Relaxed structures: BaZrO3

In BaZrO3, a fraction x of the Zr atoms was replaced by Sn. Every composition used one cell of 10 atoms with 2 of these sites, and the atoms and the lattice relaxed.

BaZrO3 (I4/mcm), relaxed in WC (SIESTA):
{"group": "I4/mcm", "cell": {"a": 5.909, "c": 8.387}, "sites": [["Ba", "4b", 0, 0.5, 0.25], ["O", "4a", 0, 0, 0.25], ["O", "8h", 0.229, 0.271, 0.5], ["Zr", "4c", 0, 0, 0]]}

Ba2ZrSnO6 (Fm-3m), relaxed in HSE06 (VASP):
{"group": "Fm-3m", "cell": {"a": 8.31}, "sites": [["Ba", "8c", 0.25, 0.25, 0.25], ["O", "24e", 0, 0, 0.2488], ["Sn", "4a", 0, 0, 0], ["Zr", "4b", 0, 0, 0.5]]}

Ba2ZrSnO6 (Fm-3m), relaxed in WC (SIESTA):
{"group": "Fm-3m", "cell": {"a": 8.331}, "sites": [["Ba", "8c", 0.25, 0.25, 0.25], ["O", "24e", 0, 0, 0.2504], ["Sn", "4a", 0, 0, 0], ["Zr", "4b", 0, 0, 0.5]]}

BaSnO3 (Pm-3m), relaxed in HSE06 (VASP):
{"group": "Pm-3m", "cell": {"a": 4.124}, "sites": [["Ba", "1b", 0.5, 0.5, 0.5], ["O", "3d", 0, 0, 0.5], ["Sn", "1a", 0, 0, 0]]}

BaSnO3 (Pm-3m), relaxed in WC (SIESTA):
{"group": "Pm-3m", "cell": {"a": 4.153}, "sites": [["Ba", "1b", 0.5, 0.5, 0.5], ["O", "3d", 0, 0, 0.5], ["Sn", "1a", 0, 0, 0]]}
